Monoclinic NaLiRu2Se6 from first principles

This crystal was derived from LiRuO3 (C2/m) by replacing 50% of the Li by Na in an ordered pattern, then replacing O by Se.

VASP relaxed the cell in r2SCAN, with PBE PAW potentials (Li_sv, Na_pv, Se, Ru_pv), a 520 eV cutoff, Gaussian smearing of 0.1 eV. A copy was also relaxed with PBEsol (VASP) and the machine-learned potential MACE-MPA-0.

Computing times, on virtual CPUs of a shared AMD EPYC server
Method | k-points | One run
r2SCAN (VASP) | 6×6×5 | 4 min on 6 CPUs
PBEsol (VASP) | 6×6×5 | 3.4 min on 2 CPUs
revTPSS (VASP) | 6×6×5 | 9.6 min on 2 CPUs
MACE-MPA-0 | n/a | under 1 s on 1 CPU
One run is the wall time to compute the 10-atom cell from scratch, at fixed geometry with those k-points, plus any analysis of its bands, orbitals and charges, which differs between methods.

An atom moved by 0.9 Å as the cell relaxed, so its bonds may not be those that it was built with. Optical values are for the mean permittivity over polarisations, from direct transitions, broadened by 0.1 eV or more, and lack excitons, local fields and phonons. They have a k-mesh of their own (8×8×8), which can leave them a few per cent off.

data_NaLiRu2Se6
_symmetry_space_group_name_H-M 'C2'
_symmetry_Int_Tables_number 5
_cell_length_a 6.189
_cell_length_b 10.635
_cell_length_c 6.553
_cell_angle_alpha 90
_cell_angle_beta 98.84
_cell_angle_gamma 90
loop_
_atom_site_label
_atom_site_fract_x
_atom_site_fract_y
_atom_site_fract_z
Na1 0 0.2483 0
Li1 0 0.9153 0
Se1 0.1475 0.4807 0.7875
Se2 0.1523 0.1333 0.6425
Se3 0.3443 0.3234 0.3465
Ru1 0 0.3443 0.5
Ru2 0 0.6171 0.5

Property | Method and value
Formation energy (eV/atom) | r2SCAN gives −0.514, PBEsol gives −0.427, MACE-MPA-0 gives −0.398
Volume per atom (Å³) | r2SCAN gives 21.31, PBEsol gives 20.65, MACE-MPA-0 gives 21.48
Reflectance at 589 nm (%) | r2SCAN gives 35.5, PBEsol gives 37.5
Refractive index at 589 nm | r2SCAN gives 3.12, PBEsol gives 3.11

It has no band gap in r2SCAN, and the states at the Fermi level are mainly Se p and Ru d.

At 0 K, MACE-MPA-0 finds no imaginary vibration in a supercell of 80 atoms.